Relaxed structures: TiVMoN3

Hydrostatic pressure was applied to TiVMoN3. The atoms and the lattice relaxed at each pressure.

TiVMoN3 (P3m1), at 2 GPa, relaxed in PBEsol (VASP):
{"group": "P3m1", "cell": {"a": 2.914, "c": 7.458}, "sites": [["Mo", "1c", "2/3", "1/3", 0.3341], ["N", "1a", 0, 0, 0.5128], ["N", "1b", "1/3", "2/3", 0.1508], ["N", "1c", "2/3", "1/3", 0.8374], ["Ti", "1b", "1/3", "2/3", 0.6797], ["V", "1a", 0, 0, 0.9852]]}

TiVMoN3 (P3m1), at 4 GPa, relaxed in PBEsol (VASP):
{"group": "P3m1", "cell": {"a": 2.908, "c": 7.444}, "sites": [["Mo", "1c", "2/3", "1/3", 0.3341], ["N", "1a", 0, 0, 0.5128], ["N", "1b", "1/3", "2/3", 0.1507], ["N", "1c", "2/3", "1/3", 0.8374], ["Ti", "1b", "1/3", "2/3", 0.6797], ["V", "1a", 0, 0, 0.9853]]}

TiVMoN3 (P3m1), at 6 GPa, relaxed in PBEsol (VASP):
{"group": "P3m1", "cell": {"a": 2.903, "c": 7.431}, "sites": [["Mo", "1c", "2/3", "1/3", 0.3341], ["N", "1a", 0, 0, 0.5129], ["N", "1b", "1/3", "2/3", 0.1506], ["N", "1c", "2/3", "1/3", 0.8374], ["Ti", "1b", "1/3", "2/3", 0.6796], ["V", "1a", 0, 0, 0.9853]]}
